Relaxed structures: K2LiBO3

One point defect at a time was put into K2LiBO3: O vacancy (site 2 of 3); K vacancy (14-fold site); H interstitial. The perfect cell has 28 atoms. Its lattice was held, and the atoms relaxed.

K2LiBO3 (C2), relaxed in r2SCAN:
{"group": "C2", "cell": {"a": 8.71, "b": 6.073, "c": 7.314, "beta": 102.84}, "sites": [["B", "4c", 0.1477, 0.6387, 0.2165], ["K", "2a", 0, 0.9995, 0], ["K", "2b", 0, 0.1624, 0.5], ["K", "4c", 0.1741, 0.6646, 0.6763], ["Li", "4c", 0.1354, 0.4061, 0.9686], ["O", "4c", 0.0674, 0.4377, 0.212], ["O", "4c", 0.13, 0.8071, 0.3348], ["O", "4c", 0.241, 0.6655, 0.0851]]}

K2LiBO3 (C2), relaxed in PBEsol:
{"group": "C2", "cell": {"a": 8.689, "b": 6.074, "c": 7.291, "beta": 102.68}, "sites": [["B", "4c", 0.1475, 0.6387, 0.2167], ["K", "2a", 0, 0.9965, 0], ["K", "2b", 0, 0.1634, 0.5], ["K", "4c", 0.1739, 0.6667, 0.6756], ["Li", "4c", 0.1354, 0.4051, 0.9681], ["O", "4c", 0.0669, 0.4372, 0.2138], ["O", "4c", 0.1296, 0.8089, 0.3349], ["O", "4c", 0.2414, 0.664, 0.0842]]}

K2LiBO3 (C2), relaxed in r2SCAN+D3(BJ):
{"group": "C2", "cell": {"a": 8.663, "b": 6.025, "c": 7.271, "beta": 103.25}, "sites": [["B", "4c", 0.1479, 0.6389, 0.2177], ["K", "2a", 0, 0.0009, 0], ["K", "2b", 0, 0.162, 0.5], ["K", "4c", 0.1742, 0.6633, 0.6766], ["Li", "4c", 0.1353, 0.4062, 0.9686], ["O", "4c", 0.0677, 0.4361, 0.213], ["O", "4c", 0.1298, 0.8087, 0.3361], ["O", "4c", 0.2415, 0.6661, 0.0863]]}

A neutral O vacancy (site 2 of 3) in K2LiBO3 (C2), 28-atom cell, relaxed in r2SCAN:
27
Lattice="0 -6.0734 0 2.7469 3.0367 7.1251 -8.7103 0 0.0208" pbc="T T T"
K -0.018 -0.008 0.025
Li -1.241 -3.594 0.222
Li -5.592 -0.579 0.23
O -2.441 -5.033 0.6
O -6.742 -2.049 0.607
O 0.246 -3.422 1.496
O -4.101 -0.378 1.52
B -3.373 -5.258 1.611
B -7.755 -2.212 1.555
K -6.409 -5.061 2.292
K -2.011 -2.043 2.334
O 0.638 -1.196 2.401
K -5.228 -1.923 3.636
K -0.741 0.949 3.632
O -6.536 1.87 4.74
K 0.418 -2.07 4.83
O -2.191 -1.188 4.764
K -3.904 1.015 4.804
O -1.864 -3.435 5.63
B -2.559 -2.216 5.591
O -6.219 -0.371 5.628
B 1.817 0.858 5.573
O -3.61 -2.062 6.5
O 0.794 1.037 6.51
Li -4.74 -0.575 6.896
Li -0.4 2.475 6.908
K -1.607 -0.01 7.099

A neutral O vacancy (site 2 of 3) in K2LiBO3 (C2), 28-atom cell, relaxed in PBEsol:
27
Lattice="0 -6.0741 0 2.7509 3.0371 7.1111 -8.6894 0 0.0078" pbc="T T T"
K -0.014 -0.028 0.023
Li -1.233 -3.601 0.226
Li -5.581 -0.581 0.221
O -2.426 -5.043 0.601
O -6.721 -2.055 0.582
O 0.245 -3.427 1.502
B -7.733 -2.213 1.537
O -4.1 -0.379 1.525
B -3.365 -5.265 1.604
K -6.4 -5.053 2.293
K -1.995 -2.03 2.333
O 0.638 -1.188 2.393
K -5.208 -1.918 3.624
K -0.756 0.957 3.611
O -2.169 -1.173 4.749
O -6.515 1.883 4.722
K 0.425 -2.053 4.811
K -3.89 1.035 4.783
O -1.839 -3.435 5.6
B -2.541 -2.214 5.568
O -6.19 -0.374 5.592
B 1.82 0.858 5.563
O -3.599 -2.073 6.475
O 0.799 1.026 6.509
Li -4.716 -0.582 6.864
Li -0.385 2.467 6.883
K -1.591 -0.027 7.081

A neutral O vacancy (site 2 of 3) in K2LiBO3 (C2), 28-atom cell, relaxed in r2SCAN+D3(BJ):
27
Lattice="0 -6.0249 0 2.7068 3.0125 7.0618 -8.6626 0 0.0512" pbc="T T T"
K -0.019 0.004 0.029
Li -1.232 -3.562 0.22
Li -5.56 -0.572 0.25
O -2.429 -4.98 0.618
O -6.704 -2.027 0.639
O 0.241 -3.407 1.489
O -4.08 -0.382 1.535
B -3.367 -5.203 1.627
B -7.721 -2.194 1.58
K -6.379 -5.032 2.298
K -2.018 -2.055 2.32
O 0.612 -1.18 2.389
K -5.207 -1.927 3.621
K -0.753 0.936 3.598
O -2.195 -1.172 4.723
O -6.507 1.869 4.72
K 0.398 -2.059 4.796
K -3.901 0.996 4.772
B -2.565 -2.198 5.549
B 1.791 0.857 5.516
O -1.875 -3.417 5.588
O -6.206 -0.375 5.598
O -3.613 -2.04 6.459
O 0.769 1.038 6.452
Li -4.736 -0.568 6.86
Li -0.419 2.461 6.865
K -1.622 0 7.051

A neutral K vacancy (14-fold site) in K2LiBO3 (C2), 28-atom cell, spin-polarized, relaxed in r2SCAN:
{"group": "C2", "cell": {"a": 15.272, "b": 6.073, "c": 8.71, "beta": 110.95}, "sites": [["B", "4c", 0.1068, 0.6403, 0.9551], ["B", "4c", 0.1108, 0.1392, 0.4692], ["K", "2b", 0, 0.498, 0.5], ["K", "4c", 0.1547, 0.6827, 0.3257], ["K", "4c", 0.1552, 0.1657, 0.8429], ["K", "4c", 0.2469, 0.1668, 0.2486], ["Li", "4c", 0.0149, 0.9078, 0.6544], ["Li", "4c", 0.0169, 0.3829, 0.1462], ["O", "4c", 0.0433, 0.656, 0.7963], ["O", "4c", 0.047, 0.1693, 0.3109], ["O", "4c", 0.105, 0.4488, 0.0421], ["O", "4c", 0.1067, 0.9387, 0.5454], ["O", "4c", 0.1706, 0.3058, 0.548], ["O", "4c", 0.1722, 0.8, 0.024]]}

A neutral K vacancy (14-fold site) in K2LiBO3 (C2), 28-atom cell, spin-polarized, relaxed in PBEsol:
{"group": "C2", "cell": {"a": 15.249, "b": 6.074, "c": 8.689, "beta": 111.1}, "sites": [["B", "4c", 0.1071, 0.6397, 0.9546], ["B", "4c", 0.111, 0.1386, 0.47], ["K", "2b", 0, 0.4941, 0.5], ["K", "4c", 0.1542, 0.6881, 0.3223], ["K", "4c", 0.1558, 0.1675, 0.8442], ["K", "4c", 0.2486, 0.1697, 0.2487], ["Li", "4c", 0.0157, 0.906, 0.655], ["Li", "4c", 0.0171, 0.3825, 0.1464], ["O", "4c", 0.0426, 0.6532, 0.7947], ["O", "4c", 0.0464, 0.1679, 0.311], ["O", "4c", 0.1056, 0.448, 0.0431], ["O", "4c", 0.1075, 0.9374, 0.5468], ["O", "4c", 0.1711, 0.3061, 0.5489], ["O", "4c", 0.1725, 0.8011, 0.0225]]}

A neutral K vacancy (14-fold site) in K2LiBO3 (C2), 28-atom cell, spin-polarized, relaxed in r2SCAN+D3(BJ):
{"group": "C2", "cell": {"a": 15.126, "b": 6.025, "c": 8.663, "beta": 110.63}, "sites": [["B", "4c", 0.1071, 0.6417, 0.9565], ["B", "4c", 0.1113, 0.1393, 0.4693], ["K", "2b", 0, 0.5, 0.5], ["K", "4c", 0.1549, 0.6785, 0.3275], ["K", "4c", 0.1555, 0.1655, 0.8426], ["K", "4c", 0.2455, 0.165, 0.2481], ["Li", "4c", 0.015, 0.908, 0.6549], ["Li", "4c", 0.0164, 0.3824, 0.1455], ["O", "4c", 0.0439, 0.6567, 0.7971], ["O", "4c", 0.0476, 0.1695, 0.3105], ["O", "4c", 0.1057, 0.4476, 0.0429], ["O", "4c", 0.1072, 0.9373, 0.5456], ["O", "4c", 0.1711, 0.3076, 0.5481], ["O", "4c", 0.1718, 0.8039, 0.0267]]}

A neutral H interstitial in K2LiBO3 (C2), 28-atom cell, spin-polarized, relaxed in r2SCAN:
29
Lattice="0 -6.0734 0 2.7469 3.0367 7.1251 -8.7103 0 0.0208" pbc="T T T"
K -0.002 -0.025 0.04
Li -1.189 -3.648 0.302
Li -5.576 -0.665 0.316
O -6.728 -2.109 0.576
O -2.325 -5.093 0.757
O 0.278 -3.46 1.513
B -7.739 -2.252 1.531
O -4.176 -0.291 1.517
B -3.446 -5.169 1.598
K -6.39 -4.99 2.276
O -3.859 -4.079 2.321
K -2.033 -1.995 2.262
O 0.675 -1.214 2.36
K -5.254 -1.824 3.386
K -0.714 1.027 3.517
H -2.668 -0.722 4.537
O -6.765 1.762 4.734
K 0.584 -2.121 4.802
O -1.881 -1.453 4.831
K -4.179 1.491 4.84
B 1.739 0.785 5.648
B -2.417 -2.432 5.693
O -6.256 -0.42 5.672
O -1.764 2.447 5.753
O -3.524 -2.165 6.452
O 0.846 0.995 6.698
Li -4.67 -0.604 6.762
Li -0.319 2.461 7.031
K -1.58 -0.003 7.053

A neutral H interstitial in K2LiBO3 (C2), 28-atom cell, spin-polarized, relaxed in PBEsol:
29
Lattice="0 -6.0741 0 2.7509 3.0371 7.1111 -8.6894 0 0.0078" pbc="T T T"
K -0.008 -0.045 0.048
Li -1.185 -3.651 0.298
Li -5.569 -0.678 0.325
O -6.694 -2.138 0.566
O -2.312 -5.099 0.746
O 0.265 -3.46 1.523
B -7.714 -2.256 1.519
O -4.173 -0.282 1.527
B -3.431 -5.162 1.597
K -2.02 -1.978 2.239
K -6.365 -4.953 2.258
O -3.842 -4.057 2.311
O 0.688 -1.202 2.353
K -5.24 -1.808 3.354
K -0.693 1.06 3.501
H -2.637 -0.742 4.553
O -6.745 1.783 4.71
K 0.596 -2.1 4.783
O -1.881 -1.479 4.799
K -4.164 1.491 4.806
O -6.232 -0.415 5.632
B 1.74 0.794 5.633
B -2.416 -2.456 5.678
O -1.752 2.427 5.741
O -3.525 -2.184 6.437
Li -4.65 -0.612 6.723
O 0.847 0.994 6.691
K -1.558 -0.024 7.029
Li -0.312 2.461 7.013
